Relaxed structures: LuAl3O6

One point defect at a time was put into LuAl3O6: O vacancy (site 3 of 6); Al vacancy (site 2 of 3). The perfect cell has 30 atoms. Its lattice was held, and the atoms relaxed.

A neutral O vacancy (site 3 of 6) in LuAl3O6 (Cm), 30-atom cell, relaxed in PBE (VASP):
29
Lattice="-5.8739 -0.0227 -3.103 4.5123 6.0716 -1.5515 1.3615 -6.0489 -4.6545" pbc="T T T"
O 1.561 -0.093 -7.777
Lu -1.476 -1.825 -7.747
Al -3.131 -4.241 -6.2
O -3.029 -2.222 -6.217
O -0.02 -1.901 -6.219
Al 1.605 -1.108 -6.204
Al -1.426 1.214 -6.191
O 0.246 1.845 -6.201
Al -0.077 -4.87 -4.659
O 1.611 -4.234 -4.671
O -1.711 -4.07 -4.66
Lu -1.455 -1.852 -4.664
O -4.306 -0.168 -4.655
O -1.488 0.31 -4.65
Al 1.386 1.829 -4.663
O 1.479 3.85 -4.656
O -1.439 4.115 -4.662
O 1.55 -0.093 -4.634
O 4.387 0.355 -4.637
Al 0.083 4.988 -4.642
O -0.073 -1.941 -3.077
Al 1.449 -1.062 -3.114
Al -1.43 1.216 -3.113
O 0.256 1.835 -3.092
O -3.082 2.007 -3.146
O 2.788 2.022 -3.056
Lu 2.984 4.235 -3.097
O -1.481 0.321 -1.573
Al 1.405 1.73 -1.55

A neutral Al vacancy (site 2 of 3) in LuAl3O6 (Cm), 30-atom cell, spin-polarized, relaxed in PBE (VASP):
29
Lattice="-5.8739 -0.0227 -3.103 4.5123 6.0716 -1.5515 1.3615 -6.0489 -4.6545" pbc="T T T"
O 1.429 0.105 -7.988
Lu -1.52 -1.848 -7.808
O -0.18 -2.76 -6.269
O 2.947 -2.339 -6.193
O -3.004 -2.177 -6.19
Al -1.399 1.228 -6.197
O 0.233 1.925 -6.204
Al -3.109 -4.155 -6.139
Al -0.108 -4.82 -4.664
Lu -1.375 -1.82 -4.675
O -4.314 -0.101 -4.656
Al 1.433 1.906 -4.717
O 1.524 3.909 -4.706
O -1.402 4.108 -4.66
Al 0.094 5.013 -4.688
O 1.627 -4.248 -4.605
O -1.764 -4.074 -4.61
O -1.455 0.331 -4.635
O 4.368 0.335 -4.644
O 1.425 0.087 -4.42
O -0.034 -1.979 -3.089
Al 1.457 -1.047 -3.059
Al -1.42 1.271 -3.056
O 0.314 1.808 -3.142
O -3.077 1.962 -3.108
O 2.853 2.024 -3.11
Lu 2.983 4.23 -3.085
Al 1.518 1.845 -1.568
O -1.497 0.317 -1.541
